Relaxed structures: Pt2Si

Hydrostatic pressure was applied to Pt2Si. The atoms and the lattice relaxed at each pressure.

Pt2Si (I4/mmm), at 2 GPa, relaxed in PBEsol (our DFT code):
{"group": "I4/mmm", "cell": {"a": 3.922, "c": 5.915}, "sites": [["Pt", "4d", 0, 0.5, 0.25], ["Si", "2a", 0, 0, 0]]}

Pt2Si (I4/mmm), at 2 GPa, relaxed in r2SCAN (our DFT code):
{"group": "I4/mmm", "cell": {"a": 3.936, "c": 5.932}, "sites": [["Pt", "4d", 0, 0.5, 0.25], ["Si", "2a", 0, 0, 0]]}

Pt2Si (I4/mmm), at 4 GPa, relaxed in PBEsol (our DFT code):
{"group": "I4/mmm", "cell": {"a": 3.913, "c": 5.892}, "sites": [["Pt", "4d", 0, 0.5, 0.25], ["Si", "2a", 0, 0, 0]]}

Pt2Si (I4/mmm), at 4 GPa, relaxed in r2SCAN (our DFT code):
{"group": "I4/mmm", "cell": {"a": 3.927, "c": 5.909}, "sites": [["Pt", "4d", 0, 0.5, 0.25], ["Si", "2a", 0, 0, 0]]}

Pt2Si (I4/mmm), at 8 GPa, relaxed in PBEsol (our DFT code):
{"group": "I4/mmm", "cell": {"a": 3.897, "c": 5.848}, "sites": [["Pt", "4d", 0, 0.5, 0.25], ["Si", "2a", 0, 0, 0]]}

Pt2Si (I4/mmm), at 8 GPa, relaxed in PBE (VASP):
{"group": "I4/mmm", "cell": {"a": 3.932, "c": 5.914}, "sites": [["Pt", "4d", 0, 0.5, 0.25], ["Si", "2a", 0, 0, 0]]}

Pt2Si (I4/mmm), at 8 GPa, relaxed in r2SCAN (our DFT code):
{"group": "I4/mmm", "cell": {"a": 3.911, "c": 5.866}, "sites": [["Pt", "4d", 0, 0.5, 0.25], ["Si", "2a", 0, 0, 0]]}
